Relaxed structures: Sc2C

One point defect at a time was put into Sc2C: C vacancy; Sc vacancy; Sc interstitial. The perfect cell has 36 atoms. Its lattice was held, and the atoms relaxed.

A neutral C vacancy in Sc2C (R-3m), 36-atom cell, relaxed in r2SCAN:
{"group": "C2/m", "cell": {"a": 14.645, "b": 10.005, "c": 11.202, "beta": 129.0}, "sites": [["C", "2d", 0, 0.5, 0.5], ["C", "4g", 0, 0.3301, 0], ["C", "4h", 0, 0.1669, 0.5], ["C", "4i", 0.2495, 0.5, 0.248], ["C", "8j", 0.247, 0.1646, 0.2475], ["Sc", "4i", 0.0641, 0, 0.6776], ["Sc", "4i", 0.0654, 0.5, 0.1772], ["Sc", "4i", 0.1858, 0.5, 0.5725], ["Sc", "4i", 0.1937, 0, 0.0782], ["Sc", "8j", 0.0639, 0.3334, 0.6756], ["Sc", "8j", 0.0678, 0.1742, 0.1841], ["Sc", "8j", 0.1848, 0.3327, 0.0722], ["Sc", "8j", 0.1851, 0.1659, 0.5738]]}

A neutral C vacancy in Sc2C (R-3m), 36-atom cell, relaxed in PBEsol:
{"group": "C2/m", "cell": {"a": 14.538, "b": 9.896, "c": 11.15, "beta": 129.25}, "sites": [["C", "2d", 0, 0.5, 0.5], ["C", "4g", 0, 0.3301, 0], ["C", "4h", 0, 0.1669, 0.5], ["C", "4i", 0.2495, 0.5, 0.2482], ["C", "8j", 0.247, 0.1647, 0.2474], ["Sc", "4i", 0.0641, 0, 0.6771], ["Sc", "4i", 0.0655, 0.5, 0.1772], ["Sc", "4i", 0.1854, 0.5, 0.5723], ["Sc", "4i", 0.1931, 0, 0.0784], ["Sc", "8j", 0.0641, 0.3334, 0.6756], ["Sc", "8j", 0.0678, 0.1739, 0.1833], ["Sc", "8j", 0.185, 0.3331, 0.0725], ["Sc", "8j", 0.1851, 0.166, 0.5738]]}

A neutral Sc vacancy in Sc2C (R-3m), 36-atom cell, relaxed in r2SCAN:
35
Lattice="5.0027 4.8138 -5.5177 -5.0027 4.8138 -5.5177 -5.0027 6.7394 5.5177" pbc="T T T"
Sc 0 9.631 -6.783
Sc -1.717 6.776 -6.714
Sc 1.717 6.776 -6.714
Sc -3.326 9.562 -6.734
C 0 7.709 -5.538
C -1.639 10.626 -5.549
C -3.32 13.436 -5.537
C -3.183 7.792 -5.381
C -5.003 16.173 -5.353
Sc -5.003 8.583 -4.368
Sc -3.383 5.805 -4.338
Sc 0 5.815 -4.32
Sc 3.383 5.805 -4.338
Sc -1.608 8.712 -4.257
Sc 1.608 8.712 -4.257
Sc -3.333 11.51 -4.331
Sc -5.003 14.344 -4.231
Sc -6.664 7.709 -1.259
Sc -3.341 7.709 -1.259
Sc -5.003 10.631 -1.251
Sc -1.677 4.748 -1.216
Sc 0 7.669 -1.241
Sc -8.403 10.611 -1.191
Sc -1.602 10.611 -1.191
C 0 5.737 -0.03
C -3.364 5.812 -0.031
C -1.683 8.622 -0.019
C -5.003 8.709 0.023
C -6.691 11.563 -0.021
C -3.315 11.563 -0.021
C -1.82 2.978 0.137
Sc -1.67 6.696 1.187
Sc -5.003 6.756 1.181
Sc -6.709 9.653 1.185
Sc -3.296 9.653 1.185

A neutral Sc vacancy in Sc2C (R-3m), 36-atom cell, relaxed in PBEsol:
35
Lattice="4.9479 4.7611 -5.4929 -4.9479 4.7611 -5.4929 -4.9479 6.6655 5.4929" pbc="T T T"
Sc 0 9.532 -6.756
Sc -1.695 6.7 -6.685
Sc 1.695 6.7 -6.685
Sc -3.285 9.464 -6.699
C 0 7.625 -5.515
C -1.624 10.506 -5.522
C -3.287 13.293 -5.513
C -3.152 7.702 -5.358
C -4.948 16.003 -5.33
Sc -3.339 5.737 -4.313
Sc 0 5.747 -4.306
Sc 3.339 5.737 -4.313
Sc -4.948 8.498 -4.341
Sc -3.295 11.387 -4.312
Sc -1.584 8.622 -4.241
Sc 1.584 8.622 -4.241
Sc -4.948 14.179 -4.217
Sc -6.588 7.625 -1.255
Sc -3.308 7.625 -1.255
Sc -1.663 4.703 -1.206
Sc 0 7.585 -1.237
Sc -8.308 10.489 -1.185
Sc -4.948 10.508 -1.243
Sc -1.588 10.489 -1.185
C -3.324 5.745 -0.029
C 0 5.671 -0.027
C -1.661 8.532 -0.02
C -4.948 8.61 0.014
C -6.618 11.439 -0.017
C -3.278 11.439 -0.017
C -1.796 2.941 0.135
Sc -1.653 6.626 1.181
Sc -4.948 6.685 1.178
Sc -6.635 9.543 1.178
Sc -3.261 9.543 1.178

A neutral Sc interstitial in Sc2C (R-3m), 36-atom cell, relaxed in r2SCAN:
37
Lattice="5.0027 4.8138 -5.5177 -5.0027 4.8138 -5.5177 -5.0027 6.7394 5.5177" pbc="T T T"
Sc -3.38 11.497 -7.007
Sc -0.077 9.625 -6.751
Sc -1.694 6.623 -6.69
Sc 1.622 6.751 -6.729
Sc -3.38 9.128 -6.721
C -1.764 10.594 -5.597
C -3.38 13.382 -5.597
C 1.622 4.833 -5.488
C -0.067 7.695 -5.52
C -5.04 16.296 -5.457
C -3.38 7.563 -5.356
Sc -5.07 8.631 -4.255
Sc -1.691 8.631 -4.255
Sc 1.622 8.648 -4.28
Sc -3.38 5.681 -4.19
Sc -0.044 5.776 -4.236
Sc 3.289 5.776 -4.236
Sc -3.38 11.528 -4.232
Sc -5.033 14.406 -4.223
Sc -0.064 1.809 -1.172
Sc -1.681 4.811 -1.234
Sc -3.38 7.708 -1.151
Sc -6.343 7.922 -1.226
Sc -0.417 7.922 -1.226
Sc -8.383 10.512 -1.21
Sc -5.013 10.632 -1.163
Sc -1.748 10.632 -1.163
C 0.006 5.78 -0.08
C -1.691 2.881 -0.002
C -3.38 5.768 0.039
C -6.723 11.482 0.061
C -4.983 8.696 0.157
C -1.778 8.696 0.157
Sc -5.056 6.697 1.27
Sc -1.704 6.697 1.27
Sc -6.73 9.592 1.295
Sc -3.38 9.675 1.36

A neutral Sc interstitial in Sc2C (R-3m), 36-atom cell, relaxed in PBEsol:
37
Lattice="4.9479 4.7611 -5.4929 -4.9479 4.7611 -5.4929 -4.9479 6.6655 5.4929" pbc="T T T"
Sc -3.343 11.339 -7.176
Sc -1.691 6.551 -6.655
Sc 1.605 6.672 -6.696
Sc -0.078 9.524 -6.724
Sc -3.343 9.052 -6.608
C -1.752 10.486 -5.574
C -3.343 13.226 -5.572
C 1.605 4.787 -5.456
C -0.073 7.619 -5.508
C -4.982 16.108 -5.439
C -3.343 7.457 -5.298
Sc 1.605 8.567 -4.279
Sc -3.343 11.394 -4.278
Sc -3.343 5.591 -4.165
Sc -0.067 5.709 -4.238
Sc 3.276 5.709 -4.238
Sc -5.027 8.533 -4.22
Sc -1.659 8.533 -4.22
Sc -4.966 14.246 -4.2
Sc -0.048 1.79 -1.162
Sc -1.66 4.763 -1.231
Sc -6.306 7.822 -1.159
Sc -0.381 7.822 -1.159
Sc -8.291 10.394 -1.213
Sc -4.952 10.507 -1.154
Sc -1.734 10.507 -1.154
Sc -3.343 7.647 -1.131
C 0.014 5.725 -0.081
C -1.666 2.858 -0.015
C -3.343 5.714 0.019
C -6.652 11.347 0.054
C -4.919 8.612 0.179
C -1.767 8.612 0.179
Sc -4.996 6.63 1.268
Sc -1.691 6.63 1.268
Sc -6.668 9.485 1.293
Sc -3.343 9.6 1.376
